Relaxed structures: C6H4BrNO

In C6H4BrNO, every Br atom was replaced by F, Cl or I. Each began in the structure of C6H4BrNO, and the atoms and the lattice relaxed within its symmetry.

C6H4BrNO (P21), relaxed in r2SCAN+D3(BJ) (our DFT code):
{"group": "P2_1", "cell": {"a": 7.451, "b": 3.828, "c": 11.29, "beta": 106.61}, "sites": [["Br", "2a", 0.1177, 0.1126, 0.9081], ["C", "2a", 0.166, 0.4297, 0.692], ["C", "2a", 0.2596, 0.2822, 0.8052], ["C", "2a", 0.2708, 0.5555, 0.6177], ["C", "2a", 0.4419, 0.8822, 0.2281], ["C", "2a", 0.4545, 0.2559, 0.8463], ["C", "2a", 0.4659, 0.5317, 0.6578], ["H", "2a", 0.0152, 0.4508, 0.6642], ["H", "2a", 0.2043, 0.6761, 0.5295], ["H", "2a", 0.2905, 0.8671, 0.1995], ["H", "2a", 0.4769, 0.6377, 0.0653], ["N", "2a", 0.4377, 0.1755, 0.4222], ["O", "2a", 0.2671, 0.1799, 0.3841]]}

C6H4BrNO (P21), relaxed in rVV10 (our DFT code):
{"group": "P2_1", "cell": {"a": 7.431, "b": 3.798, "c": 11.273, "beta": 107.03}, "sites": [["Br", "2a", 0.1121, 0.1093, 0.9092], ["C", "2a", 0.1617, 0.4286, 0.6905], ["C", "2a", 0.2566, 0.2822, 0.8054], ["C", "2a", 0.2667, 0.5553, 0.6154], ["C", "2a", 0.4419, 0.8849, 0.227], ["C", "2a", 0.4537, 0.2582, 0.8478], ["C", "2a", 0.4643, 0.5329, 0.6568], ["H", "2a", 0.0091, 0.4486, 0.6617], ["H", "2a", 0.1983, 0.6754, 0.5261], ["H", "2a", 0.2888, 0.8698, 0.1975], ["H", "2a", 0.4761, 0.641, 0.0624], ["N", "2a", 0.4383, 0.1702, 0.4244], ["O", "2a", 0.2642, 0.1803, 0.385]]}

C6H4BrNO (P21), relaxed in HSE06+D3 (VASP) (doubtful: it relaxed to a cell whose proportions differ from the given one's by over 8%):
{"group": "P2_1", "cell": {"a": 7.248, "b": 4.083, "c": 11.52, "beta": 104.46}, "sites": [["Br", "2a", 0.1171, 0.0773, 0.9048], ["C", "2a", 0.1688, 0.4102, 0.7002], ["C", "2a", 0.2626, 0.262, 0.8069], ["C", "2a", 0.2767, 0.5553, 0.6309], ["C", "2a", 0.4328, 0.893, 0.2249], ["C", "2a", 0.4607, 0.2494, 0.8451], ["C", "2a", 0.4746, 0.5472, 0.6684], ["H", "2a", 0.0149, 0.4191, 0.6737], ["H", "2a", 0.2102, 0.6776, 0.5476], ["H", "2a", 0.2787, 0.8892, 0.1979], ["H", "2a", 0.4703, 0.6292, 0.0717], ["N", "2a", 0.4294, 0.2153, 0.4068], ["O", "2a", 0.2559, 0.2119, 0.3748]]}

C6H4FNO (P21), relaxed in r2SCAN+D3(BJ) (our DFT code):
{"group": "P2_1", "cell": {"a": 8.07, "b": 3.766, "c": 8.555, "beta": 95.07}, "sites": [["C", "2a", 0.1066, 0.3467, 0.1652], ["C", "2a", 0.1166, 0.4917, 0.3165], ["C", "2a", 0.2507, 0.2643, 0.0973], ["C", "2a", 0.2702, 0.5549, 0.4002], ["C", "2a", 0.4021, 0.3311, 0.1833], ["C", "2a", 0.4154, 0.4798, 0.332], ["F", "2a", 0.4575, 0.7442, 0.8797], ["H", "2a", 0.0146, 0.7965, 0.8955], ["H", "2a", 0.2492, 0.1516, 0.9808], ["H", "2a", 0.272, 0.6663, 0.5166], ["H", "2a", 0.4628, 0.0355, 0.6101], ["N", "2a", 0.0239, 0.0918, 0.6061], ["O", "2a", 0.1582, 0.0822, 0.6845]]}

C6H4FNO (P21), relaxed in rVV10 (our DFT code):
{"group": "P2_1", "cell": {"a": 8.105, "b": 3.749, "c": 8.507, "beta": 95.15}, "sites": [["C", "2a", 0.1076, 0.3501, 0.1647], ["C", "2a", 0.1179, 0.4925, 0.3187], ["C", "2a", 0.2517, 0.2667, 0.0956], ["C", "2a", 0.2723, 0.553, 0.4037], ["C", "2a", 0.4035, 0.3303, 0.1832], ["C", "2a", 0.4173, 0.4781, 0.3339], ["F", "2a", 0.4541, 0.7408, 0.8806], ["H", "2a", 0.0138, 0.8019, 0.8972], ["H", "2a", 0.2494, 0.1557, 0.977], ["H", "2a", 0.2752, 0.662, 0.5222], ["H", "2a", 0.4605, 0.0325, 0.6072], ["N", "2a", 0.0227, 0.0876, 0.6022], ["O", "2a", 0.1592, 0.0855, 0.6815]]}

C6H4FNO (P21), relaxed in HSE06+D3 (VASP):
{"group": "P2_1", "cell": {"a": 8.018, "b": 3.953, "c": 8.749, "beta": 94.12}, "sites": [["C", "2a", 0.1069, 0.3408, 0.1584], ["C", "2a", 0.1119, 0.5073, 0.2993], ["C", "2a", 0.2539, 0.245, 0.0984], ["C", "2a", 0.2633, 0.5758, 0.3814], ["C", "2a", 0.4032, 0.3166, 0.1827], ["C", "2a", 0.4119, 0.4823, 0.3223], ["F", "2a", 0.4538, 0.7175, 0.874], ["H", "2a", 0.013, 0.7865, 0.9012], ["H", "2a", 0.2564, 0.1173, 0.9893], ["H", "2a", 0.2611, 0.704, 0.4905], ["H", "2a", 0.4673, 0.0388, 0.6204], ["N", "2a", 0.0316, 0.1244, 0.6319], ["O", "2a", 0.1649, 0.0803, 0.7058]]}

C6H4ClNO (P21), relaxed in r2SCAN+D3(BJ) (our DFT code):
{"group": "P2_1", "cell": {"a": 7.206, "b": 3.735, "c": 11.404, "beta": 102.9}, "sites": [["C", "2a", 0.1701, 0.4306, 0.7114], ["C", "2a", 0.2679, 0.2851, 0.8196], ["C", "2a", 0.2733, 0.5537, 0.6307], ["C", "2a", 0.4315, 0.8809, 0.2311], ["C", "2a", 0.4661, 0.2582, 0.8495], ["C", "2a", 0.4717, 0.528, 0.6595], ["Cl", "2a", 0.139, 0.1344, 0.9212], ["H", "2a", 0.0167, 0.4505, 0.6916], ["H", "2a", 0.2029, 0.6732, 0.5462], ["H", "2a", 0.2777, 0.8642, 0.2108], ["H", "2a", 0.4623, 0.6416, 0.0656], ["N", "2a", 0.4337, 0.1668, 0.4269], ["O", "2a", 0.26, 0.1694, 0.3996]]}

C6H4INO (P21), unstable to distortion according to a learned potential, relaxed in HSE06+D3 (VASP):
{"group": "P2_1", "cell": {"a": 7.691, "b": 4.247, "c": 11.391, "beta": 107.95}, "sites": [["C", "2a", 0.1749, 0.4443, 0.6848], ["C", "2a", 0.2593, 0.2829, 0.7937], ["C", "2a", 0.2829, 0.5725, 0.6197], ["C", "2a", 0.4448, 0.874, 0.2276], ["C", "2a", 0.4487, 0.2457, 0.8379], ["C", "2a", 0.4718, 0.5381, 0.6637], ["H", "2a", 0.0282, 0.4739, 0.6528], ["H", "2a", 0.2234, 0.7012, 0.5347], ["H", "2a", 0.2975, 0.85, 0.196], ["H", "2a", 0.4885, 0.6174, 0.0775], ["I", "2a", 0.1014, 0.0919, 0.895], ["N", "2a", 0.4298, 0.1862, 0.408], ["O", "2a", 0.2642, 0.1588, 0.3696]]}
